Relaxed structures: Hf5ZrN6

A uniaxial stress strained Hf5ZrN6 along [010]. Positive strain is tensile. Indices refer to the conventional cell of the ordered crystal (P2/m). On the cubic axes of the simpler crystal in which Zr and Hf aren't told apart, [010] is of the type <110>. The atoms and the rest of the lattice relaxed, so that the only stress is the imposed one.

Hf5ZrN6 (P2/m), relaxed in r2SCAN (VASP):
{"group": "P2/m", "cell": {"a": 5.551, "b": 3.194, "c": 7.84, "beta": 90.11}, "sites": [["Hf", "1f", 0, 0.5, 0.5], ["Hf", "2m", 0.1684, 0, 0.8346], ["Hf", "2n", 0.3353, 0.5, 0.1695], ["N", "1b", 0, 0.5, 0], ["N", "1d", 0.5, 0, 0], ["N", "2m", 0.1589, 0, 0.33], ["N", "2n", 0.3253, 0.5, 0.673], ["Zr", "1g", 0.5, 0, 0.5]]}

Hf5ZrN6 (P2/m), -1% uniaxial strain along [010], relaxed in r2SCAN (VASP):
{"group": "P2/m", "cell": {"a": 5.563, "b": 3.162, "c": 7.869, "beta": 90.28}, "sites": [["Hf", "1f", 0, 0.5, 0.5], ["Hf", "2m", 0.1685, 0, 0.8348], ["Hf", "2n", 0.3355, 0.5, 0.1695], ["N", "1b", 0, 0.5, 0], ["N", "1d", 0.5, 0, 0], ["N", "2m", 0.1588, 0, 0.33], ["N", "2n", 0.325, 0.5, 0.6729], ["Zr", "1g", 0.5, 0, 0.5]]}

Hf5ZrN6 (P2/m), -1% uniaxial strain along [010], relaxed in PBEsol (VASP):
{"group": "P2/m", "cell": {"a": 5.53, "b": 3.146, "c": 7.832, "beta": 90.29}, "sites": [["Hf", "1f", 0, 0.5, 0.5], ["Hf", "2m", 0.1678, 0, 0.8344], ["Hf", "2n", 0.3346, 0.5, 0.1684], ["N", "1b", 0, 0.5, 0], ["N", "1d", 0.5, 0, 0], ["N", "2m", 0.1608, 0, 0.3308], ["N", "2n", 0.3272, 0.5, 0.6717], ["Zr", "1g", 0.5, 0, 0.5]]}

Hf5ZrN6 (P2/m), -0.5% uniaxial strain along [010], relaxed in r2SCAN (VASP):
{"group": "P2/m", "cell": {"a": 5.557, "b": 3.178, "c": 7.854, "beta": 90.19}, "sites": [["Hf", "1f", 0, 0.5, 0.5], ["Hf", "2m", 0.1684, 0, 0.8347], ["Hf", "2n", 0.3354, 0.5, 0.1695], ["N", "1b", 0, 0.5, 0], ["N", "1d", 0.5, 0, 0], ["N", "2m", 0.1589, 0, 0.33], ["N", "2n", 0.3251, 0.5, 0.6729], ["Zr", "1g", 0.5, 0, 0.5]]}

Hf5ZrN6 (P2/m), -0.5% uniaxial strain along [010], relaxed in PBEsol (VASP):
{"group": "P2/m", "cell": {"a": 5.525, "b": 3.162, "c": 7.817, "beta": 90.2}, "sites": [["Hf", "1f", 0, 0.5, 0.5], ["Hf", "2m", 0.1677, 0, 0.8343], ["Hf", "2n", 0.3345, 0.5, 0.1684], ["N", "1b", 0, 0.5, 0], ["N", "1d", 0.5, 0, 0], ["N", "2m", 0.1609, 0, 0.3308], ["N", "2n", 0.3273, 0.5, 0.6717], ["Zr", "1g", 0.5, 0, 0.5]]}

Hf5ZrN6 (P2/m), +0.5% uniaxial strain along [010], relaxed in r2SCAN (VASP):
{"group": "P2/m", "cell": {"a": 5.545, "b": 3.21, "c": 7.827, "beta": 90.04}, "sites": [["Hf", "1f", 0, 0.5, 0.5], ["Hf", "2m", 0.1683, 0, 0.8345], ["Hf", "2n", 0.3351, 0.5, 0.1695], ["N", "1b", 0, 0.5, 0], ["N", "1d", 0.5, 0, 0], ["N", "2m", 0.159, 0, 0.33], ["N", "2n", 0.3254, 0.5, 0.673], ["Zr", "1g", 0.5, 0, 0.5]]}

Hf5ZrN6 (P2/m), +0.5% uniaxial strain along [010], relaxed in PBEsol (VASP):
{"group": "P2/m", "cell": {"a": 5.513, "b": 3.194, "c": 7.788, "beta": 90.02}, "sites": [["Hf", "1f", 0, 0.5, 0.5], ["Hf", "2m", 0.1677, 0, 0.8342], ["Hf", "2n", 0.3343, 0.5, 0.1684], ["N", "1b", 0, 0.5, 0], ["N", "1d", 0.5, 0, 0], ["N", "2m", 0.161, 0, 0.3307], ["N", "2n", 0.3275, 0.5, 0.6718], ["Zr", "1g", 0.5, 0, 0.5]]}

Hf5ZrN6 (P2/m), +1% uniaxial strain along [010], relaxed in r2SCAN (VASP):
{"group": "P2/m", "cell": {"a": 5.539, "b": 3.226, "c": 7.814, "beta": 90.04}, "sites": [["Hf", "1f", 0, 0.5, 0.5], ["Hf", "2m", 0.1683, 0, 0.1656], ["Hf", "2n", 0.3349, 0.5, 0.8305], ["N", "1b", 0, 0.5, 0], ["N", "1d", 0.5, 0, 0], ["N", "2m", 0.1591, 0, 0.6701], ["N", "2n", 0.3256, 0.5, 0.3269], ["Zr", "1g", 0.5, 0, 0.5]]}

Hf5ZrN6 (P2/m), +1% uniaxial strain along [010], relaxed in PBEsol (VASP):
{"group": "P2/m", "cell": {"a": 5.507, "b": 3.21, "c": 7.774, "beta": 90.07}, "sites": [["Hf", "1f", 0, 0.5, 0.5], ["Hf", "2m", 0.1677, 0, 0.1659], ["Hf", "2n", 0.3342, 0.5, 0.8315], ["N", "1b", 0, 0.5, 0], ["N", "1d", 0.5, 0, 0], ["N", "2m", 0.161, 0, 0.6693], ["N", "2n", 0.3276, 0.5, 0.3282], ["Zr", "1g", 0.5, 0, 0.5]]}

Hf5ZrN6 (P2/m), +1% uniaxial strain along [010], other dimensions held, relaxed in r2SCAN (VASP):
{"group": "P2/m", "cell": {"a": 5.55, "b": 3.226, "c": 7.841, "beta": 90.11}, "sites": [["Hf", "1f", 0, 0.5, 0.5], ["Hf", "2m", 0.1683, 0, 0.8344], ["Hf", "2n", 0.335, 0.5, 0.1696], ["N", "1b", 0, 0.5, 0], ["N", "1d", 0.5, 0, 0], ["N", "2m", 0.159, 0, 0.3299], ["N", "2n", 0.3254, 0.5, 0.6732], ["Zr", "1g", 0.5, 0, 0.5]]}

Hf5ZrN6 (P2/m), +1% uniaxial strain along [010], other dimensions held, relaxed in PBEsol (VASP):
{"group": "P2/m", "cell": {"a": 5.519, "b": 3.21, "c": 7.802, "beta": 90.1}, "sites": [["Hf", "1f", 0, 0.5, 0.5], ["Hf", "2m", 0.1676, 0, 0.8341], ["Hf", "2n", 0.3342, 0.5, 0.1685], ["N", "1b", 0, 0.5, 0], ["N", "1d", 0.5, 0, 0], ["N", "2m", 0.161, 0, 0.3307], ["N", "2n", 0.3275, 0.5, 0.6719], ["Zr", "1g", 0.5, 0, 0.5]]}
